Relaxed structures: MgCd3S2Se2

In MgCd3S2Se2, every Cd atom was replaced by Zn or Ge. Each began in the structure of MgCd3S2Se2, and the atoms and the lattice relaxed within its symmetry.

MgCd3S2Se2 (R-3m), relaxed in SOGGA (VASP):
{"group": "R-3m", "cell": {"a": 3.85, "c": 37.861}, "sites": [["Cd", "3b", 0, 0, 0.5], ["Cd", "6c", 0, 0, 0.2548], ["Mg", "3a", 0, 0, 0], ["S", "6c", 0, 0, 0.3709], ["Se", "6c", 0, 0, 0.1226]]}

MgCd3S2Se2 (R-3m), relaxed in r2SCAN+SOC (our DFT code):
{"group": "R-3m", "cell": {"a": 3.895, "c": 38.308}, "sites": [["Cd", "3b", 0, 0, 0.5], ["Cd", "6c", 0, 0, 0.2545], ["Mg", "3a", 0, 0, 0], ["S", "6c", 0, 0, 0.3708], ["Se", "6c", 0, 0, 0.1227]]}

MgCd3S2Se2 (R-3m), relaxed in HSE06 (our DFT code):
{"group": "R-3m", "cell": {"a": 3.894, "c": 38.289}, "sites": [["Cd", "3b", 0, 0, 0.5], ["Cd", "6c", 0, 0, 0.2547], ["Mg", "3a", 0, 0, 0], ["S", "6c", 0, 0, 0.3708], ["Se", "6c", 0, 0, 0.1226]]}

MgCd3S2Se2 (R-3m), relaxed in HISS (our DFT code):
{"group": "R-3m", "cell": {"a": 3.883, "c": 38.16}, "sites": [["Cd", "3b", 0, 0, 0.5], ["Cd", "6c", 0, 0, 0.2545], ["Mg", "3a", 0, 0, 0], ["S", "6c", 0, 0, 0.371], ["Se", "6c", 0, 0, 0.1227]]}

MgZn3S2Se2 (R-3m), unstable to distortion according to a learned potential, relaxed in r2SCAN (our DFT code):
{"group": "R-3m", "cell": {"a": 3.697, "c": 36.202}, "sites": [["Mg", "3a", 0, 0, 0], ["S", "6c", 0, 0, 0.375], ["Se", "6c", 0, 0, 0.1238], ["Zn", "3b", 0, 0, 0.5], ["Zn", "6c", 0, 0, 0.2525]]}

MgZn3S2Se2 (R-3m), unstable to distortion according to a learned potential, relaxed in PBEsol (our DFT code):
{"group": "R-3m", "cell": {"a": 3.665, "c": 36.017}, "sites": [["Mg", "3a", 0, 0, 0], ["S", "6c", 0, 0, 0.3753], ["Se", "6c", 0, 0, 0.1239], ["Zn", "3b", 0, 0, 0.5], ["Zn", "6c", 0, 0, 0.2527]]}

MgZn3S2Se2 (R-3m), unstable to distortion according to a learned potential, relaxed in HSE06 (our DFT code):
{"group": "R-3m", "cell": {"a": 3.704, "c": 36.247}, "sites": [["Mg", "3a", 0, 0, 0], ["S", "6c", 0, 0, 0.3748], ["Se", "6c", 0, 0, 0.1237], ["Zn", "3b", 0, 0, 0.5], ["Zn", "6c", 0, 0, 0.2526]]}

MgZn3S2Se2 (R-3m), unstable to distortion according to a learned potential, relaxed in HISS (our DFT code):
{"group": "R-3m", "cell": {"a": 3.692, "c": 36.131}, "sites": [["Mg", "3a", 0, 0, 0], ["S", "6c", 0, 0, 0.3749], ["Se", "6c", 0, 0, 0.1238], ["Zn", "3b", 0, 0, 0.5], ["Zn", "6c", 0, 0, 0.2525]]}

MgGe3S2Se2 (R-3m), unstable to distortion according to a learned potential, relaxed in SOGGA (VASP):
{"group": "R-3m", "cell": {"a": 3.828, "c": 37.338}, "sites": [["Ge", "3b", 0, 0, 0.5], ["Ge", "6c", 0, 0, 0.2538], ["Mg", "3a", 0, 0, 0], ["S", "6c", 0, 0, 0.3716], ["Se", "6c", 0, 0, 0.1229]]}

MgGe3S2Se2 (R-3m), unstable to distortion according to a learned potential, relaxed in r2SCAN+SOC (our DFT code):
{"group": "R-3m", "cell": {"a": 3.88, "c": 37.986}, "sites": [["Ge", "3b", 0, 0, 0.5], ["Ge", "6c", 0, 0, 0.2537], ["Mg", "3a", 0, 0, 0], ["S", "6c", 0, 0, 0.3711], ["Se", "6c", 0, 0, 0.123]]}

MgGe3S2Se2 (R-3m), unstable to distortion according to a learned potential, relaxed in HSE06 (our DFT code):
{"group": "R-3m", "cell": {"a": 3.878, "c": 37.934}, "sites": [["Ge", "3b", 0, 0, 0.5], ["Ge", "6c", 0, 0, 0.2539], ["Mg", "3a", 0, 0, 0], ["S", "6c", 0, 0, 0.3711], ["Se", "6c", 0, 0, 0.1229]]}

MgGe3S2Se2 (R-3m), unstable to distortion according to a learned potential, relaxed in HISS (our DFT code):
{"group": "R-3m", "cell": {"a": 3.873, "c": 37.906}, "sites": [["Ge", "3b", 0, 0, 0.5], ["Ge", "6c", 0, 0, 0.2538], ["Mg", "3a", 0, 0, 0], ["S", "6c", 0, 0, 0.3712], ["Se", "6c", 0, 0, 0.123]]}

MgZn3S2Se2 (R-3m), held on the lattice of MgCd3S2Se2, relaxed in r2SCAN (our DFT code):
{"group": "R-3m", "cell": {"a": 3.896, "c": 38.313}, "sites": [["Mg", "3a", 0, 0, 0], ["S", "6c", 0, 0, 0.3752], ["Se", "6c", 0, 0, 0.1239], ["Zn", "3b", 0, 0, 0.5], ["Zn", "6c", 0, 0, 0.2521]]}

MgZn3S2Se2 (R-3m), held on the lattice of MgCd3S2Se2, relaxed in PBEsol (our DFT code):
{"group": "R-3m", "cell": {"a": 3.862, "c": 37.964}, "sites": [["Mg", "3a", 0, 0, 0], ["S", "6c", 0, 0, 0.3757], ["Se", "6c", 0, 0, 0.1239], ["Zn", "3b", 0, 0, 0.5], ["Zn", "6c", 0, 0, 0.2524]]}

MgZn3S2Se2 (R-3m), held on the lattice of MgCd3S2Se2, relaxed in HSE06 (our DFT code):
{"group": "R-3m", "cell": {"a": 3.894, "c": 38.289}, "sites": [["Mg", "3a", 0, 0, 0], ["S", "6c", 0, 0, 0.375], ["Se", "6c", 0, 0, 0.1238], ["Zn", "3b", 0, 0, 0.5], ["Zn", "6c", 0, 0, 0.2523]]}

MgZn3S2Se2 (R-3m), held on the lattice of MgCd3S2Se2, relaxed in HISS (our DFT code):
{"group": "R-3m", "cell": {"a": 3.883, "c": 38.16}, "sites": [["Mg", "3a", 0, 0, 0], ["S", "6c", 0, 0, 0.3752], ["Se", "6c", 0, 0, 0.1239], ["Zn", "3b", 0, 0, 0.5], ["Zn", "6c", 0, 0, 0.2521]]}
